Computed properties of SnPtTa4S12 (P-1)

SnPtTa4S12 was derived from PtTa2S6 (C2/m) by replacing 50% of the Pt by Sn in an ordered pattern.

How was it computed?
r2SCAN+D3(BJ): meta-GGA DFT (VASP), gave the structure
HSE06+D3(BJ): hybrid DFT (VASP), at the r2SCAN+D3(BJ) geometry

Computing times, on virtual CPUs of a shared AMD EPYC server
Method | k-points | One run
r2SCAN+D3(BJ) (VASP) | 6×5×4 | not given
r2SCAN+D3(BJ) (GPAW) | 6×5×4 | 16 min on 8 CPUs
HSE06+D3(BJ) (VASP) | 6×6×4 | not given
One run is the wall time to compute the 18-atom cell from scratch, at fixed geometry with those k-points, plus any analysis of its bands, orbitals and charges, which differs between methods. HSE06+D3(BJ) (VASP) takes its exact exchange from every second k-point along each axis.

The formation energy's elemental references include the S8 molecule. HSE06+D3(BJ) tends to make a metal's bands too wide and its moments too large, so a GGA is often nearer to measurement. The density of states is a broadened average over interpolated bands, and can be 20% or more from the value at the Fermi level itself.

Where are the atoms?
{"space_group": "P-1 (No. 2)", "abc_angstrom": [6.206, 6.522, 9.405], "angles": [99.95, 97.63, 105.21], "sites": [["S", "2i", 0.225, 0.1203, 0.2574], ["S", "2i", 0.2147, 0.6145, 0.2414], ["S", "2i", 0.3233, 0.0456, 0.8614], ["S", "2i", 0.6951, 0.456, 0.1277], ["S", "2i", 0.7799, 0.0605, 0.4567], ["S", "2i", 0.2235, 0.4431, 0.544], ["Ta", "2i", 0.0746, 0.1968, 0.7033], ["Ta", "2i", 0.0732, 0.6916, 0.7046], ["Sn", "1a", 0, 0, 0], ["Pt", "1c", 0, 0.5, 0]]}

What is known of its stability?
Its r2SCAN+D3(BJ) energy of mixing from PtTa2S6 and SnTa2S6 in the C2/m structure is +15 meV/atom.

What does the calculation predict?
Property | r2SCAN+D3(BJ) | HSE06+D3(BJ)
Formation energy (eV/atom) | −0.983 | n/a
Volume per atom (Å³) | 19.75 | n/a
Density of states within 0.4 eV of E_F (states/eV per atom) | 0.20 | 0.16

It has no band gap in r2SCAN+D3(BJ), and the states at the Fermi level are mainly S p and Ta d. It has none in HSE06+D3(BJ) either.